Relaxed structures: Ca3AgIn2

In Ca3AgIn2, a fraction x of the Ag atoms was replaced by Au. Every composition used one cell of 12 atoms with 2 of these sites, and the atoms and the lattice relaxed.

Ca3AgIn2 (P4/mmm), relaxed in r2SCAN:
{"group": "P4/mmm", "cell": {"a": 3.793, "c": 11.365}, "sites": [["Ag", "1d", 0.5, 0.5, 0.5], ["Ca", "1a", 0, 0, 0], ["Ca", "2g", 0, 0, 0.3415], ["In", "2h", 0.5, 0.5, 0.1685]]}

Ca3AgIn2 (P4/mmm), relaxed in PBEsol:
{"group": "P4/mmm", "cell": {"a": 3.747, "c": 11.234}, "sites": [["Ag", "1d", 0.5, 0.5, 0.5], ["Ca", "1a", 0, 0, 0], ["Ca", "2g", 0, 0, 0.3424], ["In", "2h", 0.5, 0.5, 0.1686]]}

Ca3AgIn2 (P4/mmm), relaxed in r2SCAN+D3(BJ)-ATM:
{"group": "P4/mmm", "cell": {"a": 3.768, "c": 11.296}, "sites": [["Ag", "1d", 0.5, 0.5, 0.5], ["Ca", "1a", 0, 0, 0], ["Ca", "2g", 0, 0, 0.3417], ["In", "2h", 0.5, 0.5, 0.1688]]}

Ca3AgIn2 (P4/mmm), relaxed in HSE06:
{"group": "P4/mmm", "cell": {"a": 3.829, "c": 11.447}, "sites": [["Ag", "1d", 0.5, 0.5, 0.5], ["Ca", "1a", 0, 0, 0], ["Ca", "2g", 0, 0, 0.3398], ["In", "2h", 0.5, 0.5, 0.1675]]}

Ca3AgIn2 (P4/mmm), relaxed in HISS:
{"group": "P4/mmm", "cell": {"a": 3.835, "c": 11.458}, "sites": [["Ag", "1d", 0.5, 0.5, 0.5], ["Ca", "1a", 0, 0, 0], ["Ca", "2g", 0, 0, 0.3389], ["In", "2h", 0.5, 0.5, 0.1672]]}

Ca6AgAuIn4 (I4/mmm), relaxed in r2SCAN+D3(BJ)-ATM:
{"group": "I4/mmm", "cell": {"a": 5.296, "c": 22.575}, "sites": [["Ag", "2a", 0, 0, 0], ["Au", "2b", 0, 0, 0.5], ["Ca", "4d", 0, 0.5, 0.25], ["Ca", "8g", 0, 0.5, 0.0773], ["In", "4e", 0, 0, 0.1647], ["In", "4e", 0, 0, 0.3343]]}

Ca6AgAuIn4 (I4/mmm), relaxed in HSE06:
{"group": "I4/mmm", "cell": {"a": 5.381, "c": 22.844}, "sites": [["Ag", "2a", 0, 0, 0], ["Au", "2b", 0, 0, 0.5], ["Ca", "4d", 0, 0.5, 0.25], ["Ca", "8g", 0, 0.5, 0.0782], ["In", "4e", 0, 0, 0.1653], ["In", "4e", 0, 0, 0.3338]]}

Ca6AgAuIn4 (I4/mmm), relaxed in HISS:
{"group": "I4/mmm", "cell": {"a": 5.388, "c": 22.852}, "sites": [["Ag", "2a", 0, 0, 0], ["Au", "2b", 0, 0, 0.5], ["Ca", "4d", 0, 0.5, 0.25], ["Ca", "8g", 0, 0.5, 0.0786], ["In", "4e", 0, 0, 0.1655], ["In", "4e", 0, 0, 0.3336]]}

Ca3AuIn2 (P4/mmm), relaxed in r2SCAN:
{"group": "P4/mmm", "cell": {"a": 3.751, "c": 11.338}, "sites": [["Au", "1d", 0.5, 0.5, 0.5], ["Ca", "1a", 0, 0, 0], ["Ca", "2g", 0, 0, 0.3485], ["In", "2h", 0.5, 0.5, 0.17]]}

Ca3AuIn2 (P4/mmm), relaxed in PBEsol:
{"group": "P4/mmm", "cell": {"a": 3.711, "c": 11.206}, "sites": [["Au", "1d", 0.5, 0.5, 0.5], ["Ca", "1a", 0, 0, 0], ["Ca", "2g", 0, 0, 0.3487], ["In", "2h", 0.5, 0.5, 0.1701]]}

Ca3AuIn2 (P4/mmm), relaxed in r2SCAN+D3(BJ)-ATM:
{"group": "P4/mmm", "cell": {"a": 3.728, "c": 11.268}, "sites": [["Au", "1d", 0.5, 0.5, 0.5], ["Ca", "1a", 0, 0, 0], ["Ca", "2g", 0, 0, 0.3485], ["In", "2h", 0.5, 0.5, 0.1702]]}

Ca3AuIn2 (P4/mmm), relaxed in HSE06:
{"group": "P4/mmm", "cell": {"a": 3.785, "c": 11.389}, "sites": [["Au", "1d", 0.5, 0.5, 0.5], ["Ca", "1a", 0, 0, 0], ["Ca", "2g", 0, 0, 0.347], ["In", "2h", 0.5, 0.5, 0.1692]]}

Ca3AuIn2 (P4/mmm), relaxed in HISS:
{"group": "P4/mmm", "cell": {"a": 3.79, "c": 11.385}, "sites": [["Au", "1d", 0.5, 0.5, 0.5], ["Ca", "1a", 0, 0, 0], ["Ca", "2g", 0, 0, 0.3464], ["In", "2h", 0.5, 0.5, 0.1688]]}
